Relaxed structures: CaAgGe

Biaxial strain was applied to CaAgGe in the (0001) plane. Positive strain is tensile. Indices refer to the conventional cell of the ordered crystal (P-62m). The atoms and the rest of the lattice relaxed, so that the only stress is the imposed one.

CaAgGe (P-62m), relaxed in PBE (VASP):
{"group": "P-62m", "cell": {"a": 7.142, "c": 4.469}, "sites": [["Ag", "3f", 0, 0.2413, 0], ["Ca", "3g", 0, 0.5724, 0.5], ["Ge", "1b", 0, 0, 0.5], ["Ge", "2c", "1/3", "2/3", 0]]}

CaAgGe (P-62m), relaxed in rSCAN (VASP):
{"group": "P-62m", "cell": {"a": 7.077, "c": 4.444}, "sites": [["Ag", "3f", 0, 0.2401, 0], ["Ca", "3g", 0, 0.5713, 0.5], ["Ge", "1b", 0, 0, 0.5], ["Ge", "2c", "1/3", "2/3", 0]]}

CaAgGe (P-62m), relaxed in vdW-DF-C09 (SIESTA):
{"group": "P-62m", "cell": {"a": 7.026, "c": 4.391}, "sites": [["Ag", "3f", 0, 0.2402, 0], ["Ca", "3g", 0, 0.5721, 0.5], ["Ge", "1b", 0, 0, 0.5], ["Ge", "2c", "1/3", "2/3", 0]]}

CaAgGe (P-62m), +0.5% biaxial strain in the (0001) plane, relaxed in r2SCAN (VASP):
{"group": "P-62m", "cell": {"a": 7.114, "c": 4.428}, "sites": [["Ag", "3f", 0, 0.2403, 0], ["Ca", "3g", 0, 0.5719, 0.5], ["Ge", "1b", 0, 0, 0.5], ["Ge", "2c", "1/3", "2/3", 0]]}

CaAgGe (P-62m), +0.5% biaxial strain in the (0001) plane, relaxed in PBEsol (GPAW):
{"group": "P-62m", "cell": {"a": 7.033, "c": 4.382}, "sites": [["Ag", "3f", 0, 0.2403, 0], ["Ca", "3g", 0, 0.5726, 0.5], ["Ge", "1b", 0, 0, 0.5], ["Ge", "2c", "1/3", "2/3", 0]]}

CaAgGe (P-62m), +0.5% biaxial strain in the (0001) plane, relaxed in PBE (VASP):
{"group": "P-62m", "cell": {"a": 7.178, "c": 4.449}, "sites": [["Ag", "3f", 0, 0.2414, 0], ["Ca", "3g", 0, 0.5732, 0.5], ["Ge", "1b", 0, 0, 0.5], ["Ge", "2c", "1/3", "2/3", 0]]}

CaAgGe (P-62m), +0.5% biaxial strain in the (0001) plane, relaxed in rSCAN (VASP):
{"group": "P-62m", "cell": {"a": 7.113, "c": 4.427}, "sites": [["Ag", "3f", 0, 0.2401, 0], ["Ca", "3g", 0, 0.5714, 0.5], ["Ge", "1b", 0, 0, 0.5], ["Ge", "2c", "1/3", "2/3", 0]]}

CaAgGe (P-62m), +0.5% biaxial strain in the (0001) plane, relaxed in vdW-DF-C09 (SIESTA):
{"group": "P-62m", "cell": {"a": 7.061, "c": 4.369}, "sites": [["Ag", "3f", 0, 0.2407, 0], ["Ca", "3g", 0, 0.5731, 0.5], ["Ge", "1b", 0, 0, 0.5], ["Ge", "2c", "1/3", "2/3", 0]]}

CaAgGe (P-62m), +1% biaxial strain in the (0001) plane, relaxed in r2SCAN (VASP):
{"group": "P-62m", "cell": {"a": 7.149, "c": 4.409}, "sites": [["Ag", "3f", 0, 0.2404, 0], ["Ca", "3g", 0, 0.5727, 0.5], ["Ge", "1b", 0, 0, 0.5], ["Ge", "2c", "1/3", "2/3", 0]]}

CaAgGe (P-62m), +1% biaxial strain in the (0001) plane, relaxed in PBEsol (GPAW):
{"group": "P-62m", "cell": {"a": 7.068, "c": 4.362}, "sites": [["Ag", "3f", 0, 0.2405, 0], ["Ca", "3g", 0, 0.5735, 0.5], ["Ge", "1b", 0, 0, 0.5], ["Ge", "2c", "1/3", "2/3", 0]]}

CaAgGe (P-62m), +1% biaxial strain in the (0001) plane, relaxed in PBE (VASP):
{"group": "P-62m", "cell": {"a": 7.214, "c": 4.428}, "sites": [["Ag", "3f", 0, 0.2416, 0], ["Ca", "3g", 0, 0.5741, 0.5], ["Ge", "1b", 0, 0, 0.5], ["Ge", "2c", "1/3", "2/3", 0]]}

CaAgGe (P-62m), +1% biaxial strain in the (0001) plane, relaxed in rSCAN (VASP):
{"group": "P-62m", "cell": {"a": 7.148, "c": 4.406}, "sites": [["Ag", "3f", 0, 0.2403, 0], ["Ca", "3g", 0, 0.5729, 0.5], ["Ge", "1b", 0, 0, 0.5], ["Ge", "2c", "1/3", "2/3", 0]]}

CaAgGe (P-62m), +1% biaxial strain in the (0001) plane, relaxed in vdW-DF-C09 (SIESTA):
{"group": "P-62m", "cell": {"a": 7.096, "c": 4.347}, "sites": [["Ag", "3f", 0, 0.2411, 0], ["Ca", "3g", 0, 0.574, 0.5], ["Ge", "1b", 0, 0, 0.5], ["Ge", "2c", "1/3", "2/3", 0]]}

CaAgGe (P-62m), +1.5% biaxial strain in the (0001) plane, relaxed in r2SCAN (VASP):
{"group": "P-62m", "cell": {"a": 7.185, "c": 4.389}, "sites": [["Ag", "3f", 0, 0.2405, 0], ["Ca", "3g", 0, 0.5735, 0.5], ["Ge", "1b", 0, 0, 0.5], ["Ge", "2c", "1/3", "2/3", 0]]}

CaAgGe (P-62m), +1.5% biaxial strain in the (0001) plane, relaxed in PBEsol (GPAW):
{"group": "P-62m", "cell": {"a": 7.103, "c": 4.341}, "sites": [["Ag", "3f", 0, 0.2406, 0], ["Ca", "3g", 0, 0.5744, 0.5], ["Ge", "1b", 0, 0, 0.5], ["Ge", "2c", "1/3", "2/3", 0]]}

CaAgGe (P-62m), +1.5% biaxial strain in the (0001) plane, relaxed in PBE (VASP):
{"group": "P-62m", "cell": {"a": 7.249, "c": 4.406}, "sites": [["Ag", "3f", 0, 0.2419, 0], ["Ca", "3g", 0, 0.5751, 0.5], ["Ge", "1b", 0, 0, 0.5], ["Ge", "2c", "1/3", "2/3", 0]]}

CaAgGe (P-62m), +1.5% biaxial strain in the (0001) plane, relaxed in rSCAN (VASP):
{"group": "P-62m", "cell": {"a": 7.184, "c": 4.384}, "sites": [["Ag", "3f", 0, 0.2404, 0], ["Ca", "3g", 0, 0.5739, 0.5], ["Ge", "1b", 0, 0, 0.5], ["Ge", "2c", "1/3", "2/3", 0]]}

CaAgGe (P-62m), +1.5% biaxial strain in the (0001) plane, relaxed in vdW-DF-C09 (SIESTA):
{"group": "P-62m", "cell": {"a": 7.131, "c": 4.327}, "sites": [["Ag", "3f", 0, 0.2413, 0], ["Ca", "3g", 0, 0.5749, 0.5], ["Ge", "1b", 0, 0, 0.5], ["Ge", "2c", "1/3", "2/3", 0]]}

CaAgGe (P-62m), +1.5% biaxial strain in the (0001) plane, other dimensions held, relaxed in r2SCAN (VASP):
{"group": "P-62m", "cell": {"a": 7.185, "c": 4.446}, "sites": [["Ag", "3f", 0, 0.2401, 0], ["Ca", "3g", 0, 0.5726, 0.5], ["Ge", "1b", 0, 0, 0.5], ["Ge", "2c", "1/3", "2/3", 0]]}

CaAgGe (P-62m), +1.5% biaxial strain in the (0001) plane, other dimensions held, relaxed in PBEsol (GPAW):
{"group": "P-62m", "cell": {"a": 7.103, "c": 4.402}, "sites": [["Ag", "3f", 0, 0.2401, 0], ["Ca", "3g", 0, 0.5732, 0.5], ["Ge", "1b", 0, 0, 0.5], ["Ge", "2c", "1/3", "2/3", 0]]}

CaAgGe (P-62m), +1.5% biaxial strain in the (0001) plane, other dimensions held, relaxed in PBE (VASP):
{"group": "P-62m", "cell": {"a": 7.249, "c": 4.469}, "sites": [["Ag", "3f", 0, 0.2413, 0], ["Ca", "3g", 0, 0.5738, 0.5], ["Ge", "1b", 0, 0, 0.5], ["Ge", "2c", "1/3", "2/3", 0]]}

CaAgGe (P-62m), +1.5% biaxial strain in the (0001) plane, other dimensions held, relaxed in rSCAN (VASP):
{"group": "P-62m", "cell": {"a": 7.184, "c": 4.445}, "sites": [["Ag", "3f", 0, 0.24, 0], ["Ca", "3g", 0, 0.5729, 0.5], ["Ge", "1b", 0, 0, 0.5], ["Ge", "2c", "1/3", "2/3", 0]]}

CaAgGe (P-62m), +1.5% biaxial strain in the (0001) plane, other dimensions held, relaxed in vdW-DF-C09 (SIESTA):
{"group": "P-62m", "cell": {"a": 7.131, "c": 4.391}, "sites": [["Ag", "3f", 0, 0.2407, 0], ["Ca", "3g", 0, 0.5738, 0.5], ["Ge", "1b", 0, 0, 0.5], ["Ge", "2c", "1/3", "2/3", 0]]}
